Relaxed structures: Tl2WCl4Br2

Films of Tl2WCl4Br2 were cut with (001) or (110) faces. Each has the bulk's composition, and bare surfaces. Indices refer to the conventional cell of the ordered crystal (C2/m). On the cubic axes of the simpler crystal in which Cl and Br aren't told apart, (001) is of the type {111} and (110) is of the type {111}. The in-plane lattice was held at the bulk's, and all atoms relaxed.

The (001) surface of Tl2WCl4Br2 (C2/m), 11.4 Å film, relaxed in PBEsol:
18
Lattice="7.01 0.0012 0 -3.3666 5.9876 0 0 0 21.7715" pbc="T T F"
Br -1.497 3.099 6.542
Cl 3.681 0.057 6.7
Cl 1.962 3.115 6.7
Tl 0.192 0.108 6.985
W 0.278 4.097 7.994
Tl 3.791 2.132 9.242
Cl 0.23 2.172 9.349
Cl -1.391 5.056 9.349
Br 2.035 5.084 9.499
Br 2.194 1.234 12.272
Cl 5.62 1.262 12.422
Cl 3.999 4.146 12.422
Tl 0.438 4.186 12.53
W 3.951 2.221 13.778
Tl 0.393 0.221 14.786
Cl 3.914 0.273 15.071
Cl 2.267 3.203 15.071
Br -1.284 3.218 15.23

The (001) surface of Tl2WCl4Br2 (C2/m), 11.4 Å film, relaxed in r2SCAN:
18
Lattice="7.142 0.0039 0 -3.4278 6.0963 0 0 0 21.7715" pbc="T T F"
Br -1.514 3.161 6.497
Cl 3.739 0.03 6.643
Cl 1.968 3.179 6.643
Tl 0.194 0.109 6.914
W 0.287 4.173 7.946
Cl 0.243 2.243 9.326
Tl 3.884 2.184 9.278
Cl -1.385 5.139 9.326
Br 2.071 5.176 9.453
Br 2.24 1.26 12.318
Cl 5.696 1.297 12.446
Cl 4.068 4.193 12.446
Tl 0.427 4.252 12.494
W 4.024 2.263 13.826
Tl 0.403 0.226 14.858
Cl 4 0.309 15.129
Cl 2.342 3.257 15.129
Br -1.318 3.271 15.274

The (110) surface of Tl2WCl4Br2 (C2/m), 11.4 Å film, relaxed in PBEsol:
18
Lattice="6.8835 -0.0007 0 -3.4198 6.1192 0 0 0 21.5624" pbc="T T F"
Br 0.094 5.916 6.441
Cl 1.619 2.8 6.557
Cl 5.148 2.99 6.646
Tl 3.551 5.923 6.885
W 0.037 3.881 7.894
Tl 3.431 1.785 9.138
Cl 1.78 4.776 9.194
Cl -1.528 4.948 9.297
Br -0.03 1.867 9.401
Br 3.448 3.584 12.162
Cl 4.947 0.502 12.266
Cl 1.639 0.674 12.368
Tl -0.012 3.665 12.424
W 3.382 1.569 13.668
Tl 3.331 5.646 14.678
Cl 5.155 2.46 14.916
Cl 1.8 2.651 15.006
Br -0.095 5.654 15.121

The (110) surface of Tl2WCl4Br2 (C2/m), 11.4 Å film, relaxed in r2SCAN:
18
Lattice="6.9935 -0.0114 0 -3.4839 6.2347 0 0 0 21.5624" pbc="T T F"
Br 0.057 6.007 6.399
Cl 1.638 2.897 6.498
Cl 5.254 3.017 6.578
Tl 3.563 6.008 6.806
W 0.023 3.938 7.842
Tl 3.493 1.777 9.183
Cl 1.752 4.857 9.182
Br -0.017 1.888 9.346
Cl -1.569 4.977 9.267
Br 3.482 3.655 12.217
Cl 5.033 0.566 12.296
Cl 1.713 0.687 12.381
Tl -0.028 3.767 12.38
W 3.441 1.605 13.72
Tl 3.412 5.759 14.757
Cl 5.204 2.515 14.984
Cl 1.827 2.646 15.065
Br -0.076 5.771 15.163
